Relaxed structures: W3MoO12

In W3MoO12, one W atom in 6 (site 3 of 3) was replaced by Nb or Ta. All runs used one cell of 32 atoms, in which the atoms and the lattice relaxed.

Nb substituting for W (site 3 of 3) in W3MoO12 (P4), 1 in 6, relaxed in PBE (VASP):
{"group": "I4", "cell": {"a": 7.593, "c": 16.162}, "sites": [["Mo", "4b", 0, 0.5, 0.1074], ["Nb", "2a", 0, 0, 0.3974], ["O", "2a", 0, 0, 0.2492], ["O", "2a", 0, 0, 0.5084], ["O", "2a", 0, 0, 0.7504], ["O", "2a", 0, 0, 0.9993], ["O", "4b", 0, 0.5, 0.0006], ["O", "4b", 0, 0.5, 0.2475], ["O", "8c", 0, 0.7483, 0.626], ["O", "8c", 0, 0.2503, 0.1234], ["O", "8c", 0.0002, 0.2491, 0.8737], ["O", "8c", 0.0002, 0.2559, 0.3772], ["W", "2a", 0, 0, 0.1409], ["W", "2a", 0, 0, 0.6402], ["W", "2a", 0, 0, 0.8901], ["W", "4b", 0, 0.5, 0.3559]]}

Ta substituting for W (site 3 of 3) in W3MoO12 (P4), 1 in 6, relaxed in PBE (VASP):
{"group": "I4", "cell": {"a": 7.604, "c": 16.052}, "sites": [["Mo", "4b", 0, 0.5, 0.1081], ["O", "2a", 0, 0, 0.2503], ["O", "2a", 0, 0, 0.509], ["O", "2a", 0, 0, 0.7502], ["O", "2a", 0, 0, 0.9997], ["O", "4b", 0, 0.5, 0.0003], ["O", "4b", 0, 0.5, 0.2473], ["O", "8c", 0, 0.7478, 0.6261], ["O", "8c", 0, 0.7499, 0.1237], ["O", "8c", 0.0004, 0.2491, 0.8738], ["O", "8c", 0.0005, 0.256, 0.3769], ["Ta", "2a", 0, 0, 0.395], ["W", "2a", 0, 0, 0.1406], ["W", "2a", 0, 0, 0.6387], ["W", "2a", 0, 0, 0.8894], ["W", "4b", 0, 0.5, 0.3567]]}
